Relaxed structures: PbCdZn6Se8

One point defect at a time was put into PbCdZn6Se8: Zn vacancy (site 2 of 3); Se vacancy (4-fold site); Li interstitial. The perfect cell has 32 atoms. Its lattice was held, and the atoms relaxed.

PbCdZn6Se8 (P-42m), relaxed in r2SCAN:
{"group": "P-42m", "cell": {"a": 5.872, "c": 11.752}, "sites": [["Cd", "1c", 0, 0, 0.5], ["Pb", "1a", 0, 0, 0], ["Se", "4n", 0.2596, 0.2596, 0.6263], ["Se", "4n", 0.2792, 0.2792, 0.1436], ["Zn", "1b", 0.5, 0.5, 0.5], ["Zn", "1d", 0.5, 0.5, 0], ["Zn", "4m", 0, 0.5, 0.2578]]}

A neutral Zn vacancy (site 2 of 3) in PbCdZn6Se8 (P-42m), 32-atom cell, relaxed in r2SCAN:
31
Lattice="-5.8718 5.8718 0 -5.8718 -5.8718 0 5.8718 0 11.7516" pbc="T T T"
Pb -5.957 0.052 0.126
Pb -5.786 5.82 0.126
Se -4.277 -1.612 1.628
Se -1.594 1.612 1.628
Se -7.583 1.66 1.651
Se -4.16 4.212 1.651
Zn -5.872 2.936 2.899
Zn -2.936 0 3.031
Zn -5.872 -2.936 3.282
Se -4.234 -4.348 4.305
Se -7.51 -1.524 4.305
Se -1.489 -1.506 4.362
Se -4.383 1.506 4.362
Zn -2.994 -2.923 5.818
Cd -5.968 -0.077 5.798
Cd 0.096 0.077 5.798
Zn -2.878 2.923 5.818
Se -1.534 -4.319 7.364
Se 1.534 -1.553 7.364
Se -4.35 -1.498 7.392
Se -1.522 1.498 7.392
Zn 0 -2.936 8.723
Zn -2.936 0 8.748
Zn 2.936 0 8.673
Zn 0 2.936 8.701
Se 1.562 1.542 10.112
Se -1.562 4.33 10.112
Se -1.605 -1.613 10.167
Se -4.267 1.613 10.167
Zn 2.862 2.881 11.746
Zn -2.862 2.991 11.746

A neutral Zn vacancy (site 2 of 3) in PbCdZn6Se8 (P-42m), 32-atom cell, relaxed in PBEsol:
31
Lattice="-5.8319 5.8319 0 -5.8319 -5.8319 0 5.8319 0 11.6784" pbc="T T T"
Zn -2.993 2.868 0.001
Zn -8.671 2.963 0.001
Pb -5.924 0.058 0.134
Pb -5.74 5.774 0.134
Se -4.251 -1.607 1.625
Se -1.581 1.607 1.625
Se -7.563 1.634 1.679
Se -4.1 4.198 1.679
Zn -5.832 2.916 2.87
Zn -2.916 0 3.01
Zn -5.832 -2.916 3.253
Se -4.185 -4.333 4.251
Se -7.478 -1.499 4.251
Se -1.473 -1.495 4.335
Se -4.359 1.495 4.335
Zn -2.973 -2.904 5.776
Cd -5.935 -0.082 5.756
Cd 0.103 0.082 5.756
Zn -2.859 2.904 5.776
Se -1.524 -4.291 7.313
Se -4.323 -1.489 7.333
Se 1.524 -1.541 7.313
Se -1.508 1.489 7.333
Zn 2.916 0 8.625
Zn 0 2.916 8.648
Zn 0 -2.916 8.672
Zn -2.916 0 8.691
Se -1.597 -1.602 10.102
Se 1.551 1.536 10.053
Se -4.234 1.602 10.102
Se -1.551 4.296 10.053

A neutral Se vacancy (4-fold site) in PbCdZn6Se8 (P-42m), 32-atom cell, relaxed in r2SCAN:
31
Lattice="-5.8718 5.8718 0 -5.8718 -5.8718 0 5.8718 0 11.7516" pbc="T T T"
Zn -2.895 -2.895 0.056
Pb -5.921 -0.049 0.206
Se -1.433 1.801 1.642
Se -4.071 4.439 1.642
Se -3.978 -1.46 1.822
Se -7.331 1.893 1.822
Zn -5.695 -2.779 3.084
Zn -8.651 0.177 3.084
Zn -2.595 0.173 3.131
Zn -5.699 3.277 3.131
Se -4.406 -4.406 4.435
Se -7.36 -1.488 4.407
Se -4.272 1.6 4.379
Cd -0.514 -0.514 5.052
Cd -5.823 0.048 5.83
Zn -2.928 2.944 5.975
Zn -3.326 -3.326 6.274
Se 1.316 -1.484 7.157
Se -1.484 1.316 7.157
Se -1.543 -4.439 7.444
Se -4.439 -1.543 7.444
Zn 0.031 -2.906 8.714
Zn 2.75 -0.12 8.67
Zn -2.906 0.031 8.714
Zn -0.12 2.75 8.67
Se -1.765 4.107 9.916
Se -1.621 -1.621 10.037
Se 1.531 1.531 10.172
Se -4.276 1.596 10.156
Zn -2.903 -2.903 11.718
Pb -0.1 5.772 11.694

A neutral Se vacancy (4-fold site) in PbCdZn6Se8 (P-42m), 32-atom cell, relaxed in PBEsol:
31
Lattice="-5.8319 5.8319 0 -5.8319 -5.8319 0 5.8319 0 11.6784" pbc="T T T"
Zn -2.877 -2.877 0.06
Pb -5.872 -0.04 0.21
Se -1.429 1.779 1.636
Se -4.053 4.403 1.636
Se -3.948 -1.451 1.816
Se -7.283 1.884 1.816
Zn -5.658 -2.763 3.058
Zn -8.595 0.174 3.058
Zn -2.555 0.153 3.138
Zn -5.679 3.277 3.138
Se -4.248 1.584 4.348
Se -4.388 -4.388 4.409
Se -7.317 -1.485 4.376
Cd -0.504 -0.504 5.035
Cd -5.789 0.043 5.787
Zn -2.913 2.919 5.931
Zn -3.298 -3.298 6.23
Se 1.299 -1.466 7.097
Se -1.466 1.299 7.097
Se -1.523 -4.408 7.399
Se -4.408 -1.523 7.399
Zn 2.73 -0.11 8.607
Zn -0.11 2.73 8.607
Zn 0.035 -2.883 8.661
Zn -2.883 0.035 8.661
Se -1.758 4.074 9.844
Se -1.604 -1.604 9.984
Se 1.527 1.527 10.1
Se -4.24 1.592 10.089
Zn -2.886 -2.886 11.649
Pb -0.104 5.728 11.613

A neutral Li interstitial in PbCdZn6Se8 (P-42m), 32-atom cell, relaxed in r2SCAN:
33
Lattice="-5.8718 5.8718 0 -5.8718 -5.8718 0 5.8718 0 11.7516" pbc="T T T"
Se -4.178 -1.694 1.618
Se -7.483 1.611 1.614
Se -1.562 1.563 1.614
Se -4.224 4.224 1.624
Zn -5.762 -2.975 2.98
Zn -2.896 -0.11 2.98
Zn -8.763 0.028 2.982
Zn -5.9 2.891 2.982
Li -2.891 2.891 3.084
Se -4.301 -4.382 4.367
Se -1.49 -1.571 4.367
Se -7.329 -1.539 4.376
Se -4.332 1.458 4.375
Zn -2.898 -2.974 5.837
Cd 0.038 -0.037 5.824
Zn -2.898 2.898 5.947
Cd -5.833 -0.038 5.953
Se -1.504 -4.368 7.336
Se -4.292 -1.58 7.336
Se 1.544 -1.545 7.332
Se -1.47 1.469 7.333
Zn 0.024 -2.957 8.679
Zn -2.886 -0.046 8.679
Zn 2.956 -0.025 8.679
Zn 0.046 2.886 8.679
Se -1.605 -1.675 10.023
Se -4.187 1.615 9.98
Se 1.676 1.606 10.022
Se -1.615 4.186 9.98
Pb -5.826 -0.046 11.59
Zn -2.896 -2.975 11.669
Pb 0.043 -0.041 11.702
Zn -2.897 2.896 11.673

A neutral Li interstitial in PbCdZn6Se8 (P-42m), 32-atom cell, relaxed in PBEsol:
33
Lattice="-5.8319 5.8319 0 -5.8319 -5.8319 0 5.8319 0 11.6784" pbc="T T T"
Se -4.152 -1.684 1.614
Se -1.543 1.538 1.594
Se -7.434 1.598 1.61
Se -4.203 4.198 1.611
Zn -5.734 -2.958 2.962
Zn -2.878 -0.102 2.962
Zn -8.703 0.016 2.966
Zn -5.852 2.867 2.966
Li -2.868 2.865 3.066
Se -4.275 -4.356 4.336
Se -1.478 -1.558 4.336
Se -7.273 -1.524 4.354
Se -4.31 1.439 4.354
Zn -2.88 -2.953 5.792
Cd 0.036 -0.037 5.786
Cd -5.795 -0.039 5.932
Zn -2.88 2.878 5.899
Se -1.497 -4.333 7.292
Se -4.259 -1.571 7.294
Se 1.532 -1.531 7.283
Se -1.458 1.46 7.283
Zn 0.022 -2.93 8.625
Zn -2.863 -0.044 8.626
Zn 2.933 -0.022 8.626
Zn 0.044 2.867 8.627
Se -4.146 1.621 9.908
Se -1.615 4.152 9.913
Se -1.6 -1.666 9.964
Se 1.67 1.604 9.96
Pb -5.777 -0.047 11.495
Zn -2.876 -2.955 11.613
Pb 0.045 -0.039 11.628
Zn -2.876 2.878 11.612
